Trigonal SnBiSbSe4 from first principles

SnBiSbSe4 was built from SnBiSbTe4 (R3m; itself made from SnSb2Te4 by substitution) by replacing Te by Se.

Method
We optimised the atoms and lattice with plane-wave rVV10 in our DFT code, keeping the symmetry. We then ran the hybrid HSE06 (our DFT code) and rSCAN (VASP) on the result.

Computing times, on virtual CPUs of a shared Intel Xeon (Granite Rapids) server
Method | k-points | One run
rVV10 (our DFT code) | 7×7×7 | 2.1 min on 1 CPU
rSCAN (VASP) | 7×7×7 | not given
HSE06 (our DFT code) | 4×4×4 | 4.1 min on 2 CPUs
One run is the wall time to compute the 7-atom cell from scratch, at fixed geometry with those k-points, plus any analysis of its bands, orbitals and charges, which differs between methods.

Spin-orbit coupling is left out of the properties listed below, though the crystal holds Bi. The geometry comes from the rVV10 functional, which tends to make lattice constants too large, by up to about 3%.

Structure
The crystal is trigonal (R3m). Its primitive cell in POSCAR format:
SnBiSbSe4
1.0
2.108 1.2171 13.1509
-2.108 1.2171 13.1509
0 -2.4342 13.1509
Sn Sb Se Bi
1 1 4 1
Direct
0.0011 0.0011 0.0011
0.4282 0.4282 0.4282
0.8646 0.8646 0.8646
0.133 0.133 0.133
0.7132 0.7132 0.7132
0.2883 0.2883 0.2883
0.5716 0.5716 0.5716

Sn has 6 Se at 3.02 to 3.04 Å; Bi has 6 Se at 2.91 to 3.13 Å; Sb has 6 Se at 2.86 to 3.09 Å.

Properties
Property | Method and value
Band gap (eV) | rVV10 gives 0.10, HSE06 gives 0.45, rSCAN gives 0.32
Formation energy (eV/atom) | rVV10 gives −0.364
Volume per atom (Å³) | rVV10 gives 28.92
Harmonic-mean electron mass (m_e) | rSCAN gives 0.160
Harmonic-mean hole mass (m_e) | rSCAN gives 0.17
Highest TO phonon at Γ (cm⁻¹) | rVV10 gives 178

The rVV10 gap is so narrow that the bands may be crossed or inverted. Local-orbital LDA in the program CP2K disagrees on the volume per atom, giving 26.17 Å³.

Stability
At 0 K, rVV10 finds no imaginary vibration at the zone centre.